Relaxed structures: CsMnOsO6

In CsMnOsO6, every Os atom was replaced by Fe or Ru. Each began in the structure of CsMnOsO6, and the atoms and the lattice relaxed within its symmetry.

CsMnFeO6 (P-31m), spin-polarized, not the ground state, relaxed in PBEsol (Quantum ESPRESSO) (doubtful):
{"group": "P-31m", "cell": {"a": 4.893, "c": 12.926}, "sites": [["Cs", "2e", 0, 0, 0.2482], ["Fe", "2d", "1/3", "2/3", 0.5], ["Mn", "2c", "1/3", "2/3", 0], ["O", "6k", 0, 0.4022, 0.5791], ["O", "6k", 0, 0.4336, 0.0842]]}

CsMnRuO6 (P-31m), spin-polarized, relaxed in PBEsol (Quantum ESPRESSO) (doubtful: two programs disagree under PBEsol):
{"group": "P-31m", "cell": {"a": 5.091, "c": 12.78}, "sites": [["Cs", "2e", 0, 0, 0.2338], ["Mn", "2c", "1/3", "2/3", 0], ["O", "6k", 0, 0.3869, 0.5812], ["O", "6k", 0, 0.4418, 0.0842], ["Ru", "2d", "1/3", "2/3", 0.5]]}

CsMnFeO6 (P-31m), held on the lattice of CsMnOsO6, spin-polarized, relaxed in r2SCAN (VASP):
{"group": "P-31m", "cell": {"a": 5.156, "c": 13.037}, "sites": [["Cs", "2e", 0, 0, 0.2505], ["Fe", "2d", "1/3", "2/3", 0.5], ["Mn", "2c", "1/3", "2/3", 0], ["O", "6k", 0, 0.3997, 0.5765], ["O", "6k", 0, 0.4289, 0.0815]]}

CsMnFeO6 (P-31m), held on the lattice of CsMnOsO6, spin-polarized, relaxed in PBEsol (Quantum ESPRESSO) (doubtful):
{"group": "P-31m", "cell": {"a": 5.13, "c": 12.845}, "sites": [["Cs", "2e", 0, 0, 0.2479], ["Fe", "2d", "1/3", "2/3", 0.5], ["Mn", "2c", "1/3", "2/3", 0], ["O", "6k", 0, 0.4158, 0.5788], ["O", "6k", 0, 0.4416, 0.0833]]}
